Relaxed structures: CuZn4

A uniaxial stress strained CuZn4 along [100]. Positive strain is tensile. Indices refer to the conventional cell of the ordered crystal (C2/m). On the hexagonal axes of the simpler crystal in which Cu and Zn aren't told apart, [100] is of the type <30-32>. The atoms and the rest of the lattice relaxed, so that the only stress is the imposed one.

CuZn4 (C2/m), +1% uniaxial strain along [100], relaxed in PBE (GPAW):
{"group": "C2/m", "cell": {"a": 16.806, "b": 2.732, "c": 6.412, "beta": 106.82}, "sites": [["Cu", "4i", 0.2173, 0.5, 0.3146], ["Zn", "4i", 0.0168, 0.5, 0.7139], ["Zn", "4i", 0.0879, 0, 0.0805], ["Zn", "4i", 0.1232, 0, 0.5074], ["Zn", "4i", 0.1867, 0.5, 0.8764]]}

CuZn4 (C2/m), +2% uniaxial strain along [100], relaxed in PBE (GPAW):
{"group": "C2/m", "cell": {"a": 16.972, "b": 2.728, "c": 6.405, "beta": 107.08}, "sites": [["Cu", "4i", 0.2174, 0.5, 0.3145], ["Zn", "4i", 0.0166, 0.5, 0.7138], ["Zn", "4i", 0.0882, 0, 0.0799], ["Zn", "4i", 0.1234, 0, 0.507], ["Zn", "4i", 0.1867, 0.5, 0.8763]]}

CuZn4 (C2/m), +3% uniaxial strain along [100], relaxed in PBE (GPAW):
{"group": "C2/m", "cell": {"a": 17.139, "b": 2.726, "c": 6.4, "beta": 107.44}, "sites": [["Cu", "4i", 0.2175, 0.5, 0.3145], ["Zn", "4i", 0.0163, 0.5, 0.7138], ["Zn", "4i", 0.0886, 0, 0.0791], ["Zn", "4i", 0.1235, 0, 0.5063], ["Zn", "4i", 0.1867, 0.5, 0.8758]]}

CuZn4 (C2/m), +3% uniaxial strain along [100], other dimensions held, relaxed in PBE (GPAW):
{"group": "C2/m", "cell": {"a": 17.139, "b": 2.739, "c": 6.437, "beta": 107.08}, "sites": [["Cu", "4i", 0.2175, 0.5, 0.3145], ["Zn", "4i", 0.0165, 0.5, 0.7138], ["Zn", "4i", 0.0887, 0, 0.0793], ["Zn", "4i", 0.1237, 0, 0.5063], ["Zn", "4i", 0.1869, 0.5, 0.8757]]}
